Relaxed structures: NaMnSi2O6

One point defect at a time was put into NaMnSi2O6: O vacancy (site 1 of 3); Na vacancy; Mn vacancy. The perfect cell has 40 atoms. Its lattice was held, and the atoms relaxed.

NaMnSi2O6 (C2/c), spin-polarized, relaxed in r2SCAN+rVV10:
{"group": "C2/c", "cell": {"a": 9.488, "b": 8.579, "c": 5.348, "beta": 104.97}, "sites": [["Mn", "4e", 0, 0.407, 0.25], ["Na", "4e", 0, 0.2013, 0.75], ["O", "8f", 0.118, 0.4228, 0.6637], ["O", "8f", 0.1386, 0.2609, 0.1939], ["O", "8f", 0.1428, 0.0096, 0.4816], ["Si", "8f", 0.2054, 0.089, 0.2527]]}

A neutral O vacancy (site 1 of 3) in NaMnSi2O6 (C2/c), 40-atom cell, spin-polarized, relaxed in HSE06:
39
Lattice="3.3601 -4.3101 5.2023 3.3601 4.3101 5.2023 -6.1461 4.3101 5.1942" pbc="T T T"
O 0.721 0.045 2.502
Si 0.928 -0.779 3.924
Na -0.996 1.759 3.873
O 2.204 2.107 4.189
O 2.478 -0.782 4.361
O 0.019 -0.047 5.092
O -4.722 4.217 5.098
O -0.517 4.963 6.072
O -0.363 2.247 6.256
Mn -1.746 3.502 6.446
Mn 3.01 -0.815 6.48
Si 0.216 0.769 6.511
Na 2.998 2.57 6.455
Si -4.528 5.051 6.515
Si 1.045 5.099 6.489
O 1.626 -2.065 6.809
O -3.09 2.225 6.769
O 1.772 0.659 6.94
O -2.963 4.926 6.954
O -0.677 0.083 7.707
O 1.233 4.253 7.901
O 3.528 -0.595 8.632
O 3.648 2.095 8.819
O -0.903 6.368 8.801
Si -0.444 -0.771 9.108
Si 5.075 -0.734 9.095
Mn 2.301 0.831 9.079
Na -2.435 1.675 9.116
Si 0.35 3.551 9.083
Mn -2.42 5.134 9.1
O 0.886 2.076 9.376
O 1.107 -0.619 9.572
O 5.303 0.123 10.497
O 0.547 4.357 10.506
O -1.892 4.954 11.242
O -1.735 2.212 11.413
Na 1.608 2.563 11.745
Si -0.341 5.075 11.692
O -0.143 4.265 13.11

A neutral O vacancy (site 1 of 3) in NaMnSi2O6 (C2/c), 40-atom cell, spin-polarized, relaxed in PBEsol:
39
Lattice="3.3705 -4.301 5.201 3.3705 4.301 5.201 -6.1537 4.301 5.1856" pbc="T T T"
O 0.704 0.061 2.514
Si 0.95 -0.761 3.938
Na -1.051 1.721 3.892
O 2.298 2.055 4.152
O 2.536 -0.706 4.335
O 0.04 -0.035 5.11
O -4.748 4.21 5.114
O -0.527 4.965 6.028
O -0.34 2.257 6.272
Mn 3.036 -0.81 6.512
Si 0.237 0.768 6.542
Na 3.011 2.573 6.49
Mn -1.724 3.497 6.488
Si -4.522 5.054 6.529
Si 1.05 5.078 6.458
O 1.628 -2.046 6.753
O -3.086 2.237 6.769
O 1.806 0.659 6.972
O -2.949 4.931 6.976
O -0.69 0.05 7.705
O 1.225 4.255 7.883
O 3.547 -0.64 8.631
O -0.976 6.334 8.822
O 3.699 2.077 8.857
Si 0.211 3.556 9.012
Si -0.456 -0.776 9.127
Si 5.112 -0.768 9.068
Mn 2.294 0.844 9.097
Na -2.41 1.697 9.096
Mn -2.377 5.092 9.106
O 0.828 2.064 9.305
O 1.106 -0.644 9.578
O 5.341 0.077 10.485
O 0.569 4.359 10.46
O -1.888 4.966 11.214
O -1.713 2.237 11.416
Na 1.6 2.577 11.673
Si -0.316 5.065 11.657
O -0.111 4.242 13.08

A neutral O vacancy (site 1 of 3) in NaMnSi2O6 (C2/c), 40-atom cell, spin-polarized, relaxed in r2SCAN:
39
Lattice="3.3653 -4.3063 5.1846 3.3653 4.3063 5.1846 -6.154 4.3063 5.1756" pbc="T T T"
O 0.712 0.059 2.495
Si 0.937 -0.772 3.91
Na -1.034 1.736 3.872
O 2.269 2.078 4.167
O 2.501 -0.746 4.33
O 0.027 -0.051 5.08
O -4.739 4.208 5.086
O -0.518 4.974 6.03
O -0.351 2.25 6.221
Mn -1.736 3.503 6.45
Mn 3.023 -0.809 6.478
Si 0.222 0.77 6.496
Na 3.007 2.574 6.453
Si -4.531 5.055 6.494
Si 1.048 5.09 6.459
O 1.622 -2.058 6.771
O -3.093 2.231 6.768
O 1.78 0.668 6.931
O -2.965 4.936 6.936
O -0.687 0.077 7.677
O 1.221 4.25 7.871
O 3.547 -0.632 8.612
O 3.677 2.085 8.796
O -0.942 6.358 8.768
Si 0.271 3.558 9.029
Si -0.456 -0.772 9.079
Si 5.101 -0.762 9.062
Mn 2.297 0.835 9.062
Na -2.431 1.68 9.082
Mn -2.386 5.1 9.072
O 0.843 2.078 9.325
O 1.098 -0.635 9.54
O 5.322 0.099 10.464
O 0.552 4.371 10.456
O -1.889 4.97 11.208
O -1.723 2.224 11.367
Na 1.598 2.577 11.67
Si -0.33 5.073 11.653
O -0.128 4.245 13.061

A neutral O vacancy (site 1 of 3) in NaMnSi2O6 (C2/c), 40-atom cell, spin-polarized, relaxed in r2SCAN+rVV10:
39
Lattice="3.3561 -4.2894 5.1707 3.3561 4.2894 5.1707 -6.132 4.2894 5.1583" pbc="T T T"
O 0.702 0.076 2.496
Si 0.935 -0.77 3.899
Na -1.036 1.717 3.864
O 2.269 2.054 4.168
O 2.5 -0.748 4.317
O 0.023 -0.064 5.075
O -4.732 4.174 5.078
O -0.515 4.965 6.005
O -0.342 2.251 6.192
Na 2.999 2.573 6.44
Mn -1.726 3.496 6.436
Si 1.049 5.073 6.438
Mn 3.017 -0.799 6.463
Si 0.223 0.771 6.48
Si -4.516 5.039 6.473
O 1.617 -2.042 6.76
O -3.08 2.229 6.765
O 1.779 0.672 6.916
O -2.952 4.926 6.915
O -0.691 0.088 7.661
O 1.222 4.22 7.841
O 3.539 -0.641 8.588
O -0.932 6.322 8.728
O 3.672 2.07 8.76
Si 5.092 -0.769 9.037
Mn 2.289 0.829 9.038
Si 0.255 3.546 8.998
Mn -2.366 5.068 9.045
Si -0.455 -0.774 9.053
Na -2.415 1.666 9.053
O 0.824 2.063 9.301
O 1.098 -0.64 9.516
O 5.318 0.107 10.428
O 0.563 4.371 10.416
O -1.878 4.961 11.177
O -1.708 2.225 11.319
Na 1.594 2.578 11.629
Si -0.32 5.056 11.62
O -0.112 4.209 13.016

A neutral Na vacancy in NaMnSi2O6 (C2/c), 40-atom cell, spin-polarized, relaxed in HSE06:
{"group": "C2", "cell": {"a": 12.386, "b": 8.62, "c": 9.506, "beta": 122.91}, "sites": [["Mn", "2a", 0, 0.7192, 0], ["Mn", "2b", 0, 0.2176, 0.5], ["Mn", "4c", 0.2469, 0.5257, 0.2479], ["Na", "2b", 0, 0.8257, 0.5], ["Na", "4c", 0.2499, 0.9243, 0.2509], ["O", "4c", 0.0224, 0.8688, 0.1559], ["O", "4c", 0.0261, 0.3645, 0.6653], ["O", "4c", 0.0441, 0.5581, 0.1599], ["O", "4c", 0.0455, 0.0498, 0.6625], ["O", "4c", 0.1174, 0.613, 0.4718], ["O", "4c", 0.1252, 0.1212, 0.9704], ["O", "4c", 0.131, 0.6326, 0.7744], ["O", "4c", 0.1337, 0.1256, 0.2806], ["O", "4c", 0.184, 0.7041, 0.0738], ["O", "4c", 0.2081, 0.1964, 0.5919], ["O", "4c", 0.2263, 0.8791, 0.5877], ["O", "4c", 0.2371, 0.3903, 0.0887], ["Si", "4c", 0.0031, 0.5346, 0.2953], ["Si", "4c", 0.0067, 0.0408, 0.8012], ["Si", "4c", 0.2404, 0.7174, 0.9488], ["Si", "4c", 0.2464, 0.2085, 0.4534]]}

A neutral Na vacancy in NaMnSi2O6 (C2/c), 40-atom cell, spin-polarized, relaxed in PBEsol:
{"group": "C2", "cell": {"a": 12.395, "b": 8.602, "c": 9.524, "beta": 123.04}, "sites": [["Mn", "2a", 0, 0.7205, 0], ["Mn", "2b", 0, 0.22, 0.5], ["Mn", "4c", 0.2469, 0.5275, 0.2459], ["Na", "2b", 0, 0.8256, 0.5], ["Na", "4c", 0.2487, 0.9255, 0.2467], ["O", "4c", 0.0219, 0.3634, 0.6626], ["O", "4c", 0.022, 0.8656, 0.1612], ["O", "4c", 0.0522, 0.0517, 0.6661], ["O", "4c", 0.0544, 0.5538, 0.1657], ["O", "4c", 0.121, 0.6161, 0.475], ["O", "4c", 0.1241, 0.1156, 0.9792], ["O", "4c", 0.1275, 0.6315, 0.7747], ["O", "4c", 0.1305, 0.1281, 0.2784], ["O", "4c", 0.198, 0.6996, 0.0846], ["O", "4c", 0.2006, 0.2002, 0.5878], ["O", "4c", 0.2272, 0.8842, 0.5891], ["O", "4c", 0.2359, 0.3896, 0.0887], ["Si", "4c", 0.0085, 0.5346, 0.2973], ["Si", "4c", 0.0091, 0.0392, 0.803], ["Si", "4c", 0.2423, 0.2125, 0.451], ["Si", "4c", 0.2426, 0.7143, 0.9498]]}

A neutral Na vacancy in NaMnSi2O6 (C2/c), 40-atom cell, spin-polarized, relaxed in r2SCAN:
{"group": "C2", "cell": {"a": 12.362, "b": 8.613, "c": 9.519, "beta": 123.04}, "sites": [["Mn", "2a", 0, 0.7196, 0], ["Mn", "2b", 0, 0.218, 0.5], ["Mn", "4c", 0.248, 0.5265, 0.2484], ["Na", "2b", 0, 0.8244, 0.5], ["Na", "4c", 0.2496, 0.9253, 0.2502], ["O", "4c", 0.0235, 0.8682, 0.1586], ["O", "4c", 0.0272, 0.3635, 0.667], ["O", "4c", 0.0469, 0.5562, 0.1619], ["O", "4c", 0.0473, 0.0491, 0.664], ["O", "4c", 0.1182, 0.6112, 0.4733], ["O", "4c", 0.1248, 0.1192, 0.973], ["O", "4c", 0.13, 0.634, 0.7739], ["O", "4c", 0.1331, 0.1278, 0.28], ["O", "4c", 0.1875, 0.7044, 0.0758], ["O", "4c", 0.2071, 0.1976, 0.5914], ["O", "4c", 0.2242, 0.8802, 0.5848], ["O", "4c", 0.2352, 0.391, 0.0875], ["Si", "4c", 0.0038, 0.534, 0.2954], ["Si", "4c", 0.0068, 0.0406, 0.8015], ["Si", "4c", 0.2413, 0.7174, 0.9489], ["Si", "4c", 0.2465, 0.2092, 0.4536]]}

A neutral Na vacancy in NaMnSi2O6 (C2/c), 40-atom cell, spin-polarized, relaxed in r2SCAN+rVV10:
{"group": "C2", "cell": {"a": 12.329, "b": 8.579, "c": 9.488, "beta": 123.06}, "sites": [["Mn", "2a", 0, 0.7188, 0], ["Mn", "2b", 0, 0.217, 0.5], ["Mn", "4c", 0.2479, 0.5272, 0.2482], ["Na", "2b", 0, 0.8234, 0.5], ["Na", "4c", 0.2496, 0.9261, 0.2501], ["O", "4c", 0.0246, 0.8672, 0.1595], ["O", "4c", 0.029, 0.3624, 0.6686], ["O", "4c", 0.0463, 0.5551, 0.1612], ["O", "4c", 0.047, 0.048, 0.6637], ["O", "4c", 0.1185, 0.6093, 0.4742], ["O", "4c", 0.1251, 0.1181, 0.9742], ["O", "4c", 0.1296, 0.6358, 0.7726], ["O", "4c", 0.1329, 0.1291, 0.2788], ["O", "4c", 0.1869, 0.7049, 0.0756], ["O", "4c", 0.2074, 0.1986, 0.5917], ["O", "4c", 0.2227, 0.881, 0.5836], ["O", "4c", 0.2339, 0.3924, 0.0854], ["Si", "4c", 0.0032, 0.5334, 0.2952], ["Si", "4c", 0.0065, 0.0404, 0.8016], ["Si", "4c", 0.2415, 0.718, 0.949], ["Si", "4c", 0.2469, 0.2096, 0.4536]]}

A neutral Mn vacancy in NaMnSi2O6 (C2/c), 40-atom cell, spin-polarized, relaxed in HSE06:
{"group": "C2", "cell": {"a": 12.386, "b": 8.62, "c": 9.506, "beta": 122.91}, "sites": [["Mn", "2b", 0, 0.229, 0.5], ["Mn", "4c", 0.2473, 0.5333, 0.2471], ["Na", "2a", 0, 0.3215, 0], ["Na", "2b", 0, 0.8263, 0.5], ["Na", "4c", 0.2002, 0.9144, 0.2022], ["O", "4c", 0.0161, 0.8673, 0.1944], ["O", "4c", 0.0182, 0.3677, 0.6536], ["O", "4c", 0.0635, 0.0648, 0.6651], ["O", "4c", 0.078, 0.5221, 0.188], ["O", "4c", 0.118, 0.1476, 0.2721], ["O", "4c", 0.1214, 0.6224, 0.781], ["O", "4c", 0.1249, 0.1184, 0.9785], ["O", "4c", 0.1303, 0.6171, 0.479], ["O", "4c", 0.1887, 0.2082, 0.5774], ["O", "4c", 0.2122, 0.6934, 0.0978], ["O", "4c", 0.2168, 0.8869, 0.5848], ["O", "4c", 0.2342, 0.382, 0.098], ["Si", "4c", 0.0145, 0.0396, 0.7968], ["Si", "4c", 0.0185, 0.5356, 0.3033], ["Si", "4c", 0.2363, 0.7107, 0.9481], ["Si", "4c", 0.2381, 0.2209, 0.445]]}

A neutral Mn vacancy in NaMnSi2O6 (C2/c), 40-atom cell, spin-polarized, relaxed in PBEsol:
{"group": "C2", "cell": {"a": 12.395, "b": 8.602, "c": 9.524, "beta": 123.04}, "sites": [["Mn", "2b", 0, 0.2272, 0.5], ["Mn", "4c", 0.2474, 0.5349, 0.2474], ["Na", "2a", 0, 0.3218, 0], ["Na", "2b", 0, 0.8259, 0.5], ["Na", "4c", 0.2054, 0.9167, 0.2097], ["O", "4c", 0.0154, 0.8633, 0.1947], ["O", "4c", 0.0182, 0.3656, 0.6547], ["O", "4c", 0.0639, 0.0625, 0.6648], ["O", "4c", 0.0769, 0.5241, 0.1863], ["O", "4c", 0.1171, 0.147, 0.2699], ["O", "4c", 0.1219, 0.6223, 0.7784], ["O", "4c", 0.1257, 0.1174, 0.9805], ["O", "4c", 0.1311, 0.6155, 0.4821], ["O", "4c", 0.1891, 0.2087, 0.5784], ["O", "4c", 0.2114, 0.6958, 0.0978], ["O", "4c", 0.2165, 0.8885, 0.5839], ["O", "4c", 0.2334, 0.3843, 0.097], ["Si", "4c", 0.0157, 0.0379, 0.7977], ["Si", "4c", 0.019, 0.5355, 0.3037], ["Si", "4c", 0.2354, 0.7121, 0.9475], ["Si", "4c", 0.2373, 0.2212, 0.4444]]}

A neutral Mn vacancy in NaMnSi2O6 (C2/c), 40-atom cell, spin-polarized, relaxed in r2SCAN:
{"group": "C2", "cell": {"a": 12.362, "b": 8.613, "c": 9.519, "beta": 123.04}, "sites": [["Mn", "2b", 0, 0.2276, 0.5], ["Mn", "4c", 0.2464, 0.5343, 0.2461], ["Na", "2a", 0, 0.3205, 0], ["Na", "2b", 0, 0.8263, 0.5], ["Na", "4c", 0.2106, 0.9177, 0.2126], ["O", "4c", 0.0211, 0.3674, 0.6562], ["O", "4c", 0.022, 0.8652, 0.2001], ["O", "4c", 0.0629, 0.0625, 0.6655], ["O", "4c", 0.0756, 0.5226, 0.1865], ["O", "4c", 0.1188, 0.1489, 0.2716], ["O", "4c", 0.1229, 0.6243, 0.7803], ["O", "4c", 0.124, 0.1148, 0.9783], ["O", "4c", 0.1296, 0.6155, 0.4799], ["O", "4c", 0.1898, 0.2088, 0.5778], ["O", "4c", 0.2118, 0.6958, 0.097], ["O", "4c", 0.2156, 0.8878, 0.5839], ["O", "4c", 0.231, 0.3824, 0.0945], ["Si", "4c", 0.0123, 0.0378, 0.7957], ["Si", "4c", 0.0169, 0.5357, 0.3025], ["Si", "4c", 0.2383, 0.7107, 0.9494], ["Si", "4c", 0.2394, 0.2213, 0.4457]]}

A neutral Mn vacancy in NaMnSi2O6 (C2/c), 40-atom cell, spin-polarized, relaxed in r2SCAN+rVV10:
{"group": "C2", "cell": {"a": 12.329, "b": 8.579, "c": 9.488, "beta": 123.06}, "sites": [["Mn", "2b", 0, 0.2268, 0.5], ["Mn", "4c", 0.2461, 0.5351, 0.2458], ["Na", "2a", 0, 0.3197, 0], ["Na", "2b", 0, 0.8256, 0.5], ["Na", "4c", 0.2151, 0.9197, 0.2172], ["O", "4c", 0.0227, 0.3669, 0.6576], ["O", "4c", 0.0248, 0.8631, 0.2029], ["O", "4c", 0.063, 0.0614, 0.6658], ["O", "4c", 0.075, 0.5229, 0.1856], ["O", "4c", 0.1186, 0.1497, 0.2706], ["O", "4c", 0.1233, 0.6256, 0.7791], ["O", "4c", 0.124, 0.1127, 0.979], ["O", "4c", 0.1298, 0.6141, 0.4811], ["O", "4c", 0.1895, 0.2092, 0.5776], ["O", "4c", 0.2116, 0.6973, 0.097], ["O", "4c", 0.2151, 0.8888, 0.5834], ["O", "4c", 0.2294, 0.3834, 0.0928], ["Si", "4c", 0.0115, 0.0361, 0.7956], ["Si", "4c", 0.0164, 0.5359, 0.3021], ["Si", "4c", 0.239, 0.711, 0.9498], ["Si", "4c", 0.2396, 0.2216, 0.4456]]}
